Crystal record: Ag3VAs2Cl2 (Fmm2)

This crystal was derived from Na3VP2Cl2 (Fmm2; itself made from Ag3VO4 by substitution) by replacing P by As, then replacing Na by Ag.

We optimised the atoms and lattice with plane-wave PBE in VASP, keeping the symmetry. For comparison we relaxed it with the machine-learned potential PET-OMat-S.

Computing times, on virtual CPUs of a shared server
Method | k-points | One run
PBE (VASP) | 6×6×6 | 5 min on 1 CPU
revTPSS (VASP) | 6×6×6 | 7.1 min on 4 CPUs
PET-OMat-S | n/a | under 1 s on 1 CPU
One run is the wall time to compute the 8-atom cell from scratch, at fixed geometry with those k-points, plus any analysis of its bands, orbitals and charges, which differs between methods.

The cell's proportions changed by 29% as it relaxed. A machine-learned potential finds that this structure, once disturbed, distorts and gains at least 64 meV per atom. The density of states is a broadened average over interpolated bands, and can be 20% or more from the value at the Fermi level itself. The orbitals' densities at the program's own Fermi level add up to more than the PBE density of states. Two such values in three are over 10% too low, and some by half.

The crystal is orthorhombic (Fmm2). Its primitive cell in extended XYZ format, in Å:
8
Lattice="0 4.6205 5.8399 3.9702 0 5.8399 3.9702 4.6205 0" pbc="T T T"
Ag 1.985 2.31 2.509
Ag 3.97 4.62 6.11
Ag 5.955 6.931 8.349
As 6.19 4.62 7.334
As 1.751 4.62 7.334
Cl 3.97 7.357 4.625
Cl 3.97 1.884 4.625
V 3.97 4.62 11.674

Formation energy (eV/atom): PBE gives −0.142, PET-OMat-S gives −0.212
Volume per atom (Å³): PBE gives 26.78, PET-OMat-S gives 27.78
Density of states at E_F (states/eV per atom): PBE gives 0.19

It has no band gap in PBE, and the states at the Fermi level are mainly V d.

At 0 K, PET-OMat-S finds it unstable, with imaginary vibration at the zone centre (down to 37i cm⁻¹).